Relaxed structures: Zn2GeSiN4

Biaxial strain was applied to Zn2GeSiN4 in the (001) plane. Positive strain is tensile. Indices refer to the conventional cell of the ordered crystal (Pc). The atoms and the rest of the lattice relaxed, so that the only stress is the imposed one.

Zn2GeSiN4 (Pc), +0.75% biaxial strain in the (001) plane, relaxed in PBEsol (VASP):
{"group": "Pc", "cell": {"a": 5.148, "b": 5.382, "c": 8.12, "beta": 129.22}, "sites": [["Ge", "2a", 0.8678, 0.3255, 0.8742], ["N", "2a", 0.2628, 0.1874, 0.1101], ["N", "2a", 0.5293, 0.3125, 0.8985], ["N", "2a", 0.7375, 0.1355, 0.6401], ["N", "2a", 0.9477, 0.3426, 0.3507], ["Si", "2a", 0.6187, 0.1757, 0.125], ["Zn", "2a", 0.1192, 0.1608, 0.6253], ["Zn", "2a", 0.3689, 0.331, 0.376]]}

Zn2GeSiN4 (Pc), +1.5% biaxial strain in the (001) plane, relaxed in PBEsol (VASP):
{"group": "Pc", "cell": {"a": 5.186, "b": 5.422, "c": 8.121, "beta": 129.56}, "sites": [["Ge", "2a", 0.8675, 0.3254, 0.8742], ["N", "2a", 0.2639, 0.1868, 0.1103], ["N", "2a", 0.5298, 0.3131, 0.8983], ["N", "2a", 0.7372, 0.1339, 0.64], ["N", "2a", 0.9479, 0.344, 0.351], ["Si", "2a", 0.6186, 0.176, 0.125], ["Zn", "2a", 0.1186, 0.1596, 0.6253], ["Zn", "2a", 0.3684, 0.332, 0.376]]}

Zn2GeSiN4 (Pc), +2.25% biaxial strain in the (001) plane, relaxed in PBEsol (VASP):
{"group": "Pc", "cell": {"a": 5.224, "b": 5.462, "c": 8.123, "beta": 129.9}, "sites": [["Ge", "2a", 0.8672, 0.3252, 0.8741], ["N", "2a", 0.265, 0.1863, 0.1104], ["N", "2a", 0.5303, 0.3136, 0.898], ["N", "2a", 0.7368, 0.1323, 0.6399], ["N", "2a", 0.9481, 0.3454, 0.3513], ["Si", "2a", 0.6184, 0.1763, 0.1251], ["Zn", "2a", 0.1181, 0.1584, 0.6253], ["Zn", "2a", 0.3681, 0.333, 0.376]]}

Zn2GeSiN4 (Pc), +2.25% biaxial strain in the (001) plane, other dimensions held, relaxed in PBEsol (VASP):
{"group": "Pc", "cell": {"a": 5.224, "b": 5.462, "c": 8.193, "beta": 129.49}, "sites": [["Ge", "2a", 0.8676, 0.3249, 0.8742], ["N", "2a", 0.2637, 0.1876, 0.1097], ["N", "2a", 0.5308, 0.3122, 0.899], ["N", "2a", 0.7369, 0.1333, 0.6406], ["N", "2a", 0.9463, 0.3445, 0.3503], ["Si", "2a", 0.6186, 0.1764, 0.1251], ["Zn", "2a", 0.1192, 0.1594, 0.6254], ["Zn", "2a", 0.3689, 0.3321, 0.3759]]}
